Relaxed structures: Fe2PtNi5

A uniaxial stress strained Fe2PtNi5 along [001]. Positive strain is tensile. The atoms and the rest of the lattice relaxed, so that the only stress is the imposed one.

Fe2PtNi5 (P4/mmm), -0.5% uniaxial strain along [001], spin-polarized, relaxed in PBEsol (VASP):
{"group": "P4/mmm", "cell": {"a": 3.58, "c": 7.035}, "sites": [["Fe", "1a", 0, 0, 0], ["Fe", "1b", 0, 0, 0.5], ["Ni", "1c", 0.5, 0.5, 0], ["Ni", "4i", 0, 0.5, 0.2393], ["Pt", "1d", 0.5, 0.5, 0.5]]}

Fe2PtNi5 (P4/mmm), +0.5% uniaxial strain along [001], spin-polarized, relaxed in PBEsol (VASP):
{"group": "P4/mmm", "cell": {"a": 3.567, "c": 7.106}, "sites": [["Fe", "1a", 0, 0, 0], ["Fe", "1b", 0, 0, 0.5], ["Ni", "1c", 0.5, 0.5, 0], ["Ni", "4i", 0, 0.5, 0.2395], ["Pt", "1d", 0.5, 0.5, 0.5]]}

Fe2PtNi5 (P4/mmm), +1% uniaxial strain along [001], spin-polarized, relaxed in PBEsol (VASP):
{"group": "P4/mmm", "cell": {"a": 3.56, "c": 7.142}, "sites": [["Fe", "1a", 0, 0, 0], ["Fe", "1b", 0, 0, 0.5], ["Ni", "1c", 0.5, 0.5, 0], ["Ni", "4i", 0, 0.5, 0.2396], ["Pt", "1d", 0.5, 0.5, 0.5]]}

Fe2PtNi5 (P4/mmm), +1% uniaxial strain along [001], other dimensions held, spin-polarized, relaxed in PBEsol (VASP):
{"group": "P4/mmm", "cell": {"a": 3.573, "c": 7.142}, "sites": [["Fe", "1a", 0, 0, 0], ["Fe", "1b", 0, 0, 0.5], ["Ni", "1c", 0.5, 0.5, 0], ["Ni", "4i", 0, 0.5, 0.2396], ["Pt", "1d", 0.5, 0.5, 0.5]]}
